Relaxed structures: Pu2Rh2In

Films of Pu2Rh2In with (100) faces were cut to different thicknesses. Each has the bulk's composition, and bare surfaces. Indices refer to the conventional cell of the ordered crystal (P4/mbm). The in-plane lattice was held at the bulk's, and all atoms relaxed.

Pu2Rh2In (P4/mbm), spin-polarized, relaxed in LDA:
{"group": "P4/mbm", "cell": {"a": 7.333, "c": 3.63}, "sites": [["In", "2a", 0, 0, 0], ["Pu", "4h", 0.1639, 0.3361, 0.5], ["Rh", "4g", 0.1396, 0.6396, 0]]}

The (100) surface of Pu2Rh2In (P4/mbm), 3.7 Å film, spin-polarized, relaxed in PBEsol:
5
Lattice="7.4146 0 0 0 3.667 0 0 0 15.4412" pbc="T T F"
Pu 0.936 1.833 6.405
Rh 6.211 0 7.091
In 3.707 0 7.721
Rh 1.204 0 8.35
Pu 6.479 1.833 9.036

The (100) surface of Pu2Rh2In (P4/mbm), 3.7 Å film, spin-polarized, relaxed in r2SCAN:
5
Lattice="7.5184 0 0 0 3.778 0 0 0 15.4412" pbc="T T F"
Pu 0.913 1.889 6.357
Rh 6.282 0 7.168
In 3.759 0 7.721
Rh 1.236 0 8.273
Pu 6.605 1.889 9.084

The (100) surface of Pu2Rh2In (P4/mbm), 7.4 Å film, spin-polarized, relaxed in PBEsol:
10
Lattice="7.4146 0 0 0 3.667 0 0 0 19.1488" pbc="T T F"
Pu 0.986 1.833 6.514
Rh 6.403 0 7.032
In 3.748 0 7.556
Rh 1.211 0 8.643
Pu 6.188 1.833 9.033
Pu 2.481 1.833 10.116
Rh 4.919 0 10.506
In 0.041 0 11.593
Rh 2.695 0 12.117
Pu 4.693 1.833 12.634

The (100) surface of Pu2Rh2In (P4/mbm), 11.1 Å film, spin-polarized, relaxed in PBEsol:
15
Lattice="7.4146 0 0 0 3.667 0 0 0 22.8564" pbc="T T F"
Pu 0.981 1.833 6.558
Rh 6.391 0 6.982
In 3.712 0 7.589
Rh 1.152 0 8.709
Pu 6.152 1.833 9.003
Pu 2.503 1.833 10.191
Rh 4.722 0 10.418
In 0 0 11.428
Rh 2.693 0 12.438
Pu 4.911 1.833 12.665
Pu 1.263 1.833 13.854
Rh 6.263 0 14.148
In 3.703 0 15.267
Rh 1.024 0 15.874
Pu 6.434 1.833 16.298

The (100) surface of Pu2Rh2In (P4/mbm), 11.1 Å film, spin-polarized, relaxed in LDA:
15
Lattice="7.3337 0 0 0 3.6296 0 0 0 22.8564" pbc="T T F"
Pu 0.968 1.815 6.62
Rh 6.319 0 7.022
In 3.666 0 7.617
Rh 1.142 0 8.753
Pu 6.083 1.815 9.023
Pu 2.479 1.815 10.212
Rh 4.672 0 10.415
In 0 0 11.428
Rh 2.662 0 12.442
Pu 4.855 1.815 12.644
Pu 1.25 1.815 13.833
Rh 6.192 0 14.104
In 3.667 0 15.239
Rh 1.015 0 15.835
Pu 6.366 1.815 16.236

The (100) surface of Pu2Rh2In (P4/mbm), 11.1 Å film, spin-polarized, relaxed in r2SCAN:
15
Lattice="7.5184 0 0 0 3.778 0 0 0 22.8564" pbc="T T F"
Pu 0.904 1.889 6.478
Rh 6.43 0 6.949
In 3.772 0 7.576
Rh 1.207 0 8.535
Pu 6.252 1.889 9.01
Pu 2.509 1.889 10.137
Rh 4.809 0 10.451
In 0 0 11.428
Rh 2.709 0 12.405
Pu 5.009 1.889 12.72
Pu 1.267 1.889 13.847
Rh 6.311 0 14.321
In 3.746 0 15.28
Rh 1.088 0 15.908
Pu 6.615 1.889 16.379
